Relaxed structures: MgFePt2

In MgFePt2, a fraction x of the Fe atoms was replaced by Mn. Every composition used one cell of 12 atoms with 3 of these sites, and the atoms and the lattice relaxed.

MgFePt2 (started in P4/mmm), spin-polarized, relaxed in PBEsol (our DFT code) (doubtful: it relaxed to a cell whose proportions differ from the given one's by over 8%):
{"group": "Cmmm", "cell": {"a": 3.977, "b": 3.979, "c": 7.28}, "sites": [["Fe", "2d", 0, 0, 0.5], ["Mg", "2a", 0, 0, 0], ["Pt", "4l", 0, 0.5, 0.2639]]}

MgFePt2 (started in P4/mmm), spin-polarized, relaxed in BEEF-vdW (VASP):
{"group": "Cmmm", "cell": {"a": 4.079, "b": 4.083, "c": 7.302}, "sites": [["Fe", "2d", 0, 0, 0.5], ["Mg", "2a", 0, 0, 0], ["Pt", "4l", 0, 0.5, 0.261]]}

MgFePt2 (P4/mmm), spin-polarized, relaxed in r2SCAN+rVV10 (our DFT code):
{"group": "P4/mmm", "cell": {"a": 2.84, "c": 7.214}, "sites": [["Fe", "1b", 0, 0, 0.5], ["Mg", "1a", 0, 0, 0], ["Pt", "2h", 0.5, 0.5, 0.2611]]}

MgFePt2 (P4/mmm), spin-polarized, relaxed in HSE06 (our DFT code):
{"group": "P4/mmm", "cell": {"a": 2.897, "c": 7.143}, "sites": [["Fe", "1b", 0, 0, 0.5], ["Mg", "1a", 0, 0, 0], ["Pt", "2h", 0.5, 0.5, 0.266]]}

Mg3MnFe2Pt6 (Cmmm), spin-polarized, not the ground state, relaxed in PBEsol (our DFT code) (doubtful: it relaxed to a cell whose proportions differ from the given one's by over 8%):
{"group": "Cmmm", "cell": {"a": 4.003, "b": 12.026, "c": 7.244}, "sites": [["Fe", "4j", 0, 0.3269, 0.5], ["Mg", "2a", 0, 0, 0], ["Mg", "4i", 0, 0.3338, 0], ["Mn", "2d", 0, 0, 0.5], ["Pt", "4l", 0, 0.5, 0.2653], ["Pt", "8n", 0, 0.1665, 0.2606]]}

Mg3MnFe2Pt6 (Cmmm), spin-polarized, not the ground state, relaxed in BEEF-vdW (VASP):
{"group": "Cmmm", "cell": {"a": 4.119, "b": 12.367, "c": 7.251}, "sites": [["Fe", "4j", 0, 0.3262, 0.5], ["Mg", "2a", 0, 0, 0], ["Mg", "4i", 0, 0.3339, 0], ["Mn", "2d", 0, 0, 0.5], ["Pt", "4l", 0, 0.5, 0.2618], ["Pt", "8n", 0, 0.1667, 0.257]]}

Mg3MnFe2Pt6 (Cmmm), spin-polarized, not the ground state, relaxed in r2SCAN+rVV10 (our DFT code):
{"group": "Cmmm", "cell": {"a": 4.092, "b": 12.268, "c": 7.083}, "sites": [["Fe", "4j", 0, 0.3341, 0.5], ["Mg", "2a", 0, 0, 0], ["Mg", "4i", 0, 0.3333, 0], ["Mn", "2d", 0, 0, 0.5], ["Pt", "4l", 0, 0.5, 0.2597], ["Pt", "8n", 0, 0.1682, 0.2629]]}

Mg3MnFe2Pt6 (Cmmm), spin-polarized, not the ground state, relaxed in HSE06 (our DFT code):
{"group": "Cmmm", "cell": {"a": 4.155, "b": 12.468, "c": 7.041}, "sites": [["Fe", "4j", 0, 0.3342, 0.5], ["Mg", "2a", 0, 0, 0], ["Mg", "4i", 0, 0.3333, 0], ["Mn", "2d", 0, 0, 0.5], ["Pt", "4l", 0, 0.5, 0.2569], ["Pt", "8n", 0, 0.1679, 0.2606]]}

Mg3Mn2FePt6 (Cmmm), spin-polarized, not the ground state, relaxed in PBEsol (our DFT code) (doubtful: it relaxed to a cell whose proportions differ from the given one's by over 8%):
{"group": "Cmmm", "cell": {"a": 4.074, "b": 12.218, "c": 7.11}, "sites": [["Fe", "2c", 0, 0.5, 0.5], ["Mg", "2b", 0, 0.5, 0], ["Mg", "4i", 0, 0.1667, 0], ["Mn", "4j", 0, 0.1661, 0.5], ["Pt", "4k", 0, 0, 0.2628], ["Pt", "8n", 0, 0.334, 0.2624]]}

Mg3Mn2FePt6 (Cmmm), spin-polarized, not the ground state, relaxed in HSE06 (our DFT code):
{"group": "Cmmm", "cell": {"a": 4.175, "b": 12.523, "c": 7.029}, "sites": [["Fe", "2c", 0, 0.5, 0.5], ["Mg", "2b", 0, 0.5, 0], ["Mg", "4i", 0, 0.1668, 0], ["Mn", "4j", 0, 0.1668, 0.5], ["Pt", "4k", 0, 0, 0.2581], ["Pt", "8n", 0, 0.3344, 0.2547]]}

MgMnPt2 (Cmmm), spin-polarized, relaxed in r2SCAN (our DFT code):
{"group": "Cmmm", "cell": {"a": 4.187, "b": 4.19, "c": 6.955}, "sites": [["Mg", "2a", 0, 0, 0], ["Mn", "2d", 0, 0, 0.5], ["Pt", "4l", 0, 0.5, 0.2564]]}

MgMnPt2 (started in Cmmm), spin-polarized, relaxed in PBEsol (our DFT code) (doubtful: it relaxed to a cell whose proportions differ from the given one's by over 8%):
{"group": "P4/mmm", "cell": {"a": 2.917, "c": 7.004}, "sites": [["Mg", "1a", 0, 0, 0], ["Mn", "1b", 0, 0, 0.5], ["Pt", "2h", 0.5, 0.5, 0.2614]]}

MgMnPt2 (Cmmm), spin-polarized, relaxed in BEEF-vdW (VASP):
{"group": "Cmmm", "cell": {"a": 4.247, "b": 4.251, "c": 7.012}, "sites": [["Mg", "2a", 0, 0, 0], ["Mn", "2d", 0, 0, 0.5], ["Pt", "4l", 0, 0.5, 0.2576]]}

MgMnPt2 (Cmmm), spin-polarized, relaxed in r2SCAN+rVV10 (our DFT code):
{"group": "Cmmm", "cell": {"a": 4.17, "b": 4.173, "c": 6.93}, "sites": [["Mg", "2a", 0, 0, 0], ["Mn", "2d", 0, 0, 0.5], ["Pt", "4l", 0, 0.5, 0.2565]]}

MgMnPt2 (Cmmm), spin-polarized, relaxed in HSE06 (our DFT code):
{"group": "Cmmm", "cell": {"a": 4.197, "b": 4.198, "c": 7.012}, "sites": [["Mg", "2a", 0, 0, 0], ["Mn", "2d", 0, 0, 0.5], ["Pt", "4l", 0, 0.5, 0.2522]]}
